Relaxed structures: TiSn3S5Se3

One point defect at a time was put into TiSn3S5Se3: S vacancy (site 1 of 5); S-on-Sn antisite (site 1 of 3); O interstitial. The perfect cell has 36 atoms. Its lattice was held, and the atoms relaxed.

TiSn3S5Se3 (P3m1), relaxed in PBE+D3(BJ) (VASP):
{"group": "P3m1", "cell": {"a": 3.66, "c": 23.516}, "sites": [["S", "1a", 0, 0, 0.877], ["S", "1b", "1/3", "2/3", 0.1239], ["S", "1b", "1/3", "2/3", 0.6232], ["S", "1c", "2/3", "1/3", 0.2455], ["S", "1c", "2/3", "1/3", 0.9979], ["Se", "1a", 0, 0, 0.3789], ["Se", "1c", "2/3", "1/3", 0.5052], ["Se", "1c", "2/3", "1/3", 0.7438], ["Sn", "1a", 0, 0, 0.061], ["Sn", "1b", "1/3", "2/3", 0.3088], ["Sn", "1b", "1/3", "2/3", 0.8139], ["Ti", "1a", 0, 0, 0.5708]]}

A neutral S vacancy (site 1 of 5) in TiSn3S5Se3 (P3m1), 36-atom cell, relaxed in PBE+D3(BJ) (VASP):
35
Lattice="5.4899 3.1696 0 5.4899 -3.1696 0 0 0 -23.5161" pbc="T T T"
S 3.922 2.264 -23.24
Sn 3.941 -0.083 -22.313
Sn 7.389 0.285 -22.313
Sn 0.246 0.142 -21.459
S 3.388 -1.842 -20.566
S 5.589 0.685 -20.566
S 5.318 -1.188 -17.764
S 3.455 1.995 -17.79
S 7.12 2.03 -17.764
Sn 8.969 0.945 -16.296
Sn 5.303 0.955 -16.296
Sn 1.643 0.949 -16.247
Se 3.496 -0.11 -14.637
Se 7.143 -0.087 -14.637
Se 5.294 3.056 -14.624
Se 5.441 -1.086 -11.66
Se 3.608 2.083 -11.658
Se 7.27 2.085 -11.66
Ti 0.01 0.006 -10.116
Ti 3.67 0.006 -10.115
Ti 7.33 0.005 -10.115
S 1.798 1.038 -8.88
S 5.459 1.039 -8.881
S 9.119 1.039 -8.881
Se 3.743 2.161 -6.05
Se 1.918 -1.003 -6.041
Se 5.58 -1.007 -6.041
Sn 3.75 -2.064 -4.397
Sn 1.922 1.109 -4.387
Sn 5.578 1.11 -4.397
S 0.083 0.048 -2.913
S 3.761 0.06 -2.908
S 7.423 0.057 -2.908
S 5.75 -1.07 -0.131
S 1.948 -0.825 -0.131

A neutral S-on-Sn antisite (site 1 of 3) in TiSn3S5Se3 (P3m1), 36-atom cell, relaxed in PBE+D3(BJ) (VASP):
{"group": "P31m", "cell": {"a": 6.339, "c": 23.516}, "sites": [["S", "1a", 0, 0, 0.378], ["S", "1a", 0, 0, 0.6818], ["S", "1a", 0, 0, 0.8753], ["S", "2b", "1/3", "2/3", 0.3776], ["S", "2b", "1/3", "2/3", 0.875], ["S", "3c", 0, 0.323, 0.7528], ["S", "3c", 0, 0.3336, 0.0011], ["S", "3c", 0, 0.6666, 0.123], ["Se", "3c", 0, 0.3333, 0.2563], ["Se", "3c", 0, 0.3347, 0.4958], ["Se", "3c", 0, 0.6852, 0.6226], ["Sn", "1a", 0, 0, 0.186], ["Sn", "2b", "1/3", "2/3", 0.1861], ["Sn", "2b", "1/3", "2/3", 0.6964], ["Sn", "3c", 0, 0.6668, 0.9379], ["Ti", "3c", 0, 0.6663, 0.43]]}

A neutral O interstitial in TiSn3S5Se3 (P3m1), 36-atom cell, relaxed in PBE+D3(BJ) (VASP):
37
Lattice="5.4899 3.1696 0 5.4899 -3.1696 0 0 0 -23.5161" pbc="T T T"
Sn 3.598 -0.047 -22.063
Sn 7.259 -0.047 -22.064
Sn 5.428 3.123 -22.063
S 1.761 1.014 -20.584
S 5.421 1.014 -20.583
S 9.08 1.013 -20.587
S 5.256 -1.036 -17.801
S 8.92 -0.993 -17.796
S 7.124 2.157 -17.798
Sn 5.259 1.105 -16.354
Sn 7.1 -2.073 -16.318
Sn 8.931 1.108 -16.273
Se 10.78 0.029 -14.663
Se 3.453 0.078 -14.653
Se 7.047 0.051 -14.687
Se 8.679 0 -11.919
Se 2.17 -1.037 -11.577
Se 5.716 -1.295 -11.506
O 4.523 1.37 -11.13
Ti 5.282 2.874 -10.228
Ti 4.121 -0.027 -10.062
Ti 7.437 -0.197 -9.752
S 2.026 0.795 -8.975
S 9.36 0.808 -8.712
S 5.737 0.939 -8.582
Se 5.57 -1.194 -5.919
Se 3.712 1.986 -5.921
Se 7.402 2.011 -5.915
Sn 1.896 0.937 -4.25
Sn 5.555 0.937 -4.294
Sn 9.217 0.938 -4.275
S 3.731 -0.116 -2.787
S 7.373 -0.104 -2.791
S 5.54 3.044 -2.79
S 5.434 -1.106 -0.026
S 3.604 2.063 -0.026
S 7.263 2.065 -0.026
